Relaxed structures: Mg3Cd3S2Te4

In Mg3Cd3S2Te4, one Te atom in 12 (site 3 of 4) was replaced by Se, Sb or Bi. All runs used one cell of 36 atoms, in which the atoms and the lattice relaxed.

Mg3Cd3S2Te4 (P1), relaxed in r2SCAN:
36
Lattice="-2.0393 4.4625 8.6544 -7.4321 2.2311 -8.6035 -9.4712 -6.6935 0.0506" pbc="T T T"
Mg -11.223 0 -7.215
Cd -14.175 -2.231 -5.624
S -12.853 0 -5.318
Cd -8.476 -2.231 -4.276
Cd -8.476 2.232 -4.275
Te -16.283 -2.231 -3.78
Te -6.812 0 -3.831
Mg -12.256 -4.462 -2.89
Mg -12.256 0 -2.889
Te -10.663 -2.231 -2.507
Te -10.663 2.231 -2.507
Mg -15.091 -2.231 -1.275
Mg -5.62 0 -1.325
S -4.468 2.231 -1.05
S -13.939 0 -1
Cd -9.479 -2.232 0.041
Cd -9.479 2.231 0.041
Te -7.798 -4.463 0.388
Te -7.798 -0.001 0.388
Te -7.798 4.462 0.388
Mg -13.262 0 1.439
Mg -3.791 2.231 1.389
Te -11.656 -2.231 1.811
Te -2.185 0 1.761
Te -11.656 2.231 1.812
Cd -6.743 0 2.98
Cd -6.743 4.463 2.98
S -14.893 0 3.337
S -5.421 2.231 3.286
Cd -10.516 -2.231 4.379
Te -8.851 0.001 4.824
Mg -4.824 2.231 5.714
Te -12.702 -2.231 6.147
Mg -7.659 0 7.329
S -6.507 2.231 7.604
Cd -2.047 4.462 8.644

Mg3Cd3S2Te4 (P1), relaxed in PBEsol:
36
Lattice="-2.0308 4.4361 8.6191 -7.3392 2.218 -8.5539 -9.3696 -6.6535 0.0649" pbc="T T T"
Mg -11.096 0 -7.163
Cd -14.021 -2.218 -5.58
S -12.724 0 -5.279
Cd -8.374 -2.218 -4.243
Cd -8.374 2.218 -4.243
Te -6.736 0 -3.81
Te -16.106 -2.217 -3.745
Mg -12.124 -4.435 -2.863
Mg -12.124 0.001 -2.863
Te -10.528 -2.217 -2.478
Te -10.529 2.219 -2.477
Mg -5.553 0 -1.309
Mg -14.923 -2.217 -1.244
S -13.783 0.001 -0.973
S -4.414 2.218 -1.038
Cd -9.377 -2.219 0.057
Cd -9.377 2.217 0.057
Te -7.724 -4.437 0.401
Te -7.724 -0.001 0.401
Te -7.724 4.435 0.401
Mg -3.757 2.218 1.391
Mg -13.127 0 1.456
Te -11.521 -2.218 1.828
Te -2.151 0 1.763
Te -11.521 2.218 1.828
Cd -6.682 0 2.974
Cd -6.682 4.436 2.974
S -14.755 0.001 3.34
S -5.385 2.218 3.275
Cd -10.404 -2.217 4.376
Te -8.767 0.001 4.809
Mg -4.785 2.219 5.691
Te -12.559 -2.217 6.141
Mg -7.584 0 7.31
S -6.444 2.218 7.581
Cd -2.038 4.435 8.611

Se substituting for Te (site 3 of 4) in Mg3Cd3S2Te4 (P1), 1 in 12, relaxed in r2SCAN:
36
Lattice="-2.0343 4.4406 8.6138 -7.4178 2.2205 -8.5644 -9.4518 -6.6607 0.0495" pbc="T T T"
Mg -11.211 0.006 -7.154
Cd -14.23 -2.22 -5.522
S -12.86 -0.015 -5.271
Cd -8.462 -2.225 -4.261
Cd -8.373 2.34 -4.239
Se -16.224 -2.221 -3.76
Te -6.808 0.025 -3.839
Mg -12.209 -4.456 -2.886
Mg -12.213 0.015 -2.869
Te -10.636 -2.22 -2.49
Te -10.603 2.239 -2.517
Mg -15.126 -2.221 -1.419
Mg -5.613 0.004 -1.339
S -4.474 2.237 -1.09
S -4.457 -2.214 -1.035
S -13.926 -0.022 -1.018
Cd -0.025 -0.006 0.001
Cd -9.466 2.224 0.044
Cd -9.463 -2.22 0.052
Te -7.772 4.442 0.344
Te -7.791 -4.446 0.428
Te -7.778 0.003 0.386
Mg -3.793 2.238 1.35
Mg -13.257 -0.023 1.43
Te -11.614 -2.229 1.844
Te -2.181 0.02 1.785
Te -11.65 2.209 1.795
Cd -6.731 4.436 2.941
Cd -6.735 0.005 2.978
S -14.892 0.013 3.325
S -5.407 2.224 3.265
Cd -10.399 -2.334 4.387
Te -8.839 -0.023 4.819
Mg -4.811 2.222 5.692
Te -12.636 -2.237 6.101
Mg -7.645 -0.003 7.32

Se substituting for Te (site 3 of 4) in Mg3Cd3S2Te4 (P1), 1 in 12, relaxed in PBEsol:
36
Lattice="-2.0248 4.4127 8.5783 -7.3335 2.2064 -8.5172 -9.3579 -6.6185 0.0609" pbc="T T T"
Mg -11.095 0.008 -7.103
Cd -14.087 -2.206 -5.486
S -12.74 -4.4 -5.252
S -12.743 -0.014 -5.235
Cd -8.371 -2.212 -4.233
Cd -8.28 2.322 -4.213
Te -6.741 0.022 -3.819
Se -16.065 -2.207 -3.738
Mg -12.084 -4.43 -2.862
Mg -12.089 0.019 -2.844
Te -10.512 -2.205 -2.464
Te -10.474 2.226 -2.489
Mg -14.976 -2.207 -1.398
Mg -5.553 0.004 -1.325
S -4.426 2.226 -1.08
S -4.405 -2.199 -1.021
S -13.784 -0.024 -0.995
Cd -0.025 -0.008 0.003
Cd -9.368 -2.206 0.063
Cd -9.371 2.211 0.058
Te -7.723 -4.419 0.437
Te -7.71 0.003 0.398
Te -7.701 4.413 0.359
Mg -3.762 2.226 1.349
Mg -13.134 -0.027 1.442
Te -2.148 0.023 1.785
Te -11.525 2.193 1.806
Te -11.485 -2.214 1.856
Cd -6.674 4.407 2.938
Cd -6.68 0.007 2.972
S -5.371 2.209 3.254
Cd -10.295 -2.315 4.379
Te -8.761 -0.02 4.806
Mg -4.772 2.208 5.67
Te -12.498 -2.224 6.092
Mg -7.574 -0.001 7.301

Sb substituting for Te (site 3 of 4) in Mg3Cd3S2Te4 (P1), 1 in 12, relaxed in r2SCAN:
36
Lattice="-2.0387 4.3733 8.6748 -7.5889 2.1857 -8.6607 -9.6273 -6.5581 0.0127" pbc="T T T"
Mg -11.444 -0.009 -7.301
Cd -14.505 -2.19 -5.681
S -13.058 0.004 -5.406
Cd -8.697 2.339 -4.355
Cd -8.638 -2.184 -4.326
Te -6.962 0.078 -3.868
Sb -16.485 -2.182 -3.793
Mg -12.486 -4.357 -2.958
Mg -12.479 -0.013 -2.971
Te -10.814 -2.186 -2.554
Te -10.841 2.182 -2.549
Mg -15.343 -2.177 -1.283
Mg -5.747 0.01 -1.348
S -4.522 2.172 -1.051
S -14.128 0.02 -1.04
Cd -9.636 -2.206 0.001
Cd -9.631 2.196 -0.013
Te -7.897 -4.375 0.338
Te -7.924 -0.003 0.364
Te -7.916 4.376 0.402
Mg -13.464 0.02 1.398
Mg -3.863 2.175 1.384
Te -11.833 -2.192 1.75
Te -2.197 -0.005 1.736
Te -11.795 2.199 1.779
Cd -6.848 -0.016 2.949
Cd -6.85 4.39 2.982
S -15.092 -0.002 3.282
S -5.503 2.183 3.292
Cd -10.744 -2.338 4.322
Te -8.997 -0.078 4.775
Mg -4.891 2.186 5.724
Te -12.886 -2.179 6.127
Mg -7.778 -0.014 7.298
S -6.594 2.184 7.591
Cd -11.669 -2.178 8.665

Sb substituting for Te (site 3 of 4) in Mg3Cd3S2Te4 (P1), 1 in 12, relaxed in PBEsol:
36
Lattice="-2.0323 4.3385 8.6461 -7.5026 2.1686 -8.6175 -9.5343 -6.506 0.0274" pbc="T T T"
Mg -11.329 -0.007 -7.26
Cd -14.359 -2.173 -5.643
S -12.937 0.004 -5.374
Cd -8.536 -2.166 -4.294
Cd -8.604 2.323 -4.324
Te -6.895 0.084 -3.85
Sb -16.316 -2.164 -3.755
Mg -12.372 -4.318 -2.935
Mg -12.364 -0.018 -2.95
Te -10.684 -2.169 -2.528
Te -10.716 2.16 -2.522
Mg -5.692 0.01 -1.336
Mg -15.191 -2.158 -1.249
S -13.979 0.022 -1.012
S -4.468 2.155 -1.035
Cd -9.544 -2.189 0.015
Cd -9.541 2.177 0.002
Te -7.826 -4.341 0.355
Te -7.856 -0.003 0.38
Te -7.849 4.341 0.416
Mg -13.339 0.022 1.416
Mg -3.837 2.156 1.391
Te -2.16 -0.005 1.74
Te -11.704 -2.176 1.766
Te -11.665 2.184 1.8
Cd -6.797 -0.015 2.949
Cd -6.801 4.354 2.982
S -14.967 -0.003 3.287
S -5.472 2.167 3.288
Cd -10.646 -2.322 4.322
Te -8.924 -0.084 4.762
Mg -4.856 2.17 5.707
Te -12.752 -2.157 6.126
Mg -7.716 -0.015 7.277
S -6.537 2.167 7.573
Cd -11.57 -2.16 8.651

Bi substituting for Te (site 3 of 4) in Mg3Cd3S2Te4 (P1), 1 in 12, relaxed in r2SCAN:
36
Lattice="-2.0376 4.379 8.6903 -7.6 2.1873 -8.6794 -9.6375 -6.566 0.0089" pbc="T T T"
Mg -11.454 -0.015 -7.33
Cd -14.492 -2.194 -5.724
S -13.06 0.01 -5.428
Cd -8.754 2.31 -4.385
Cd -8.621 -2.186 -4.33
Te -6.97 0.094 -3.871
Bi -16.495 -2.18 -3.769
Mg -12.503 -4.354 -2.968
Mg -12.493 -0.019 -2.987
Te -10.821 -2.188 -2.574
Te -10.869 2.183 -2.548
Mg -5.756 0.009 -1.35
Mg -15.322 -2.175 -1.215
S -14.131 0.031 -1.037
S -4.522 2.17 -1.042
Cd -9.645 -2.207 -0.018
Cd -9.642 2.195 -0.016
Te -7.907 -4.379 0.324
Te -7.934 -0.004 0.363
Te -7.927 4.379 0.414
Mg -13.461 0.033 1.401
Mg -3.871 2.168 1.395
Te -11.855 -2.199 1.719
Te -2.202 -0.01 1.714
Te -11.795 2.208 1.789
Cd -6.856 -0.021 2.95
Cd -6.857 4.398 2.996
S -15.094 -0.009 3.28
S -5.513 2.183 3.299
Cd -10.809 -2.309 4.301
Te -9.006 -0.097 4.776
Mg -4.904 2.187 5.731
Te -12.917 -2.181 6.141
Mg -7.787 -0.016 7.299
S -6.606 2.184 7.598
Cd -11.668 -2.18 8.667

Bi substituting for Te (site 3 of 4) in Mg3Cd3S2Te4 (P1), 1 in 12, relaxed in PBEsol:
36
Lattice="-2.0334 4.3418 8.6603 -7.5134 2.173 -8.6349 -9.5457 -6.513 0.0271" pbc="T T T"
Mg -11.335 -0.007 -7.287
Cd -14.344 -2.171 -5.683
S -12.938 0.015 -5.396
Cd -8.516 -2.168 -4.294
Cd -8.67 2.292 -4.345
Te -6.901 0.104 -3.852
Bi -16.327 -2.164 -3.728
Mg -12.382 -0.025 -2.964
Mg -12.391 -4.313 -2.941
Te -10.69 -2.17 -2.547
Te -10.752 2.162 -2.514
Mg -5.703 0.011 -1.336
Mg -15.168 -2.157 -1.174
S -13.982 0.034 -1.006
S -4.465 2.15 -1.026
Cd -9.555 -2.191 -0.002
Cd -9.555 2.176 0.002
Te -7.835 -4.342 0.342
Te -7.868 -0.004 0.379
Te -7.861 4.344 0.425
Mg -13.339 0.04 1.422
Mg -3.846 2.148 1.404
Te -11.732 -2.181 1.734
Te -2.16 -0.006 1.721
Te -11.666 2.196 1.815
Cd -6.808 -0.021 2.949
Cd -6.81 4.364 2.991
S -14.971 -0.008 3.287
S -5.488 2.167 3.294
Cd -10.717 -2.299 4.3
Te -8.936 -0.11 4.763
Mg -4.873 2.17 5.713
Te -12.787 -2.159 6.142
Mg -7.727 -0.02 7.279
S -6.552 2.165 7.581
Cd -11.571 -2.162 8.654
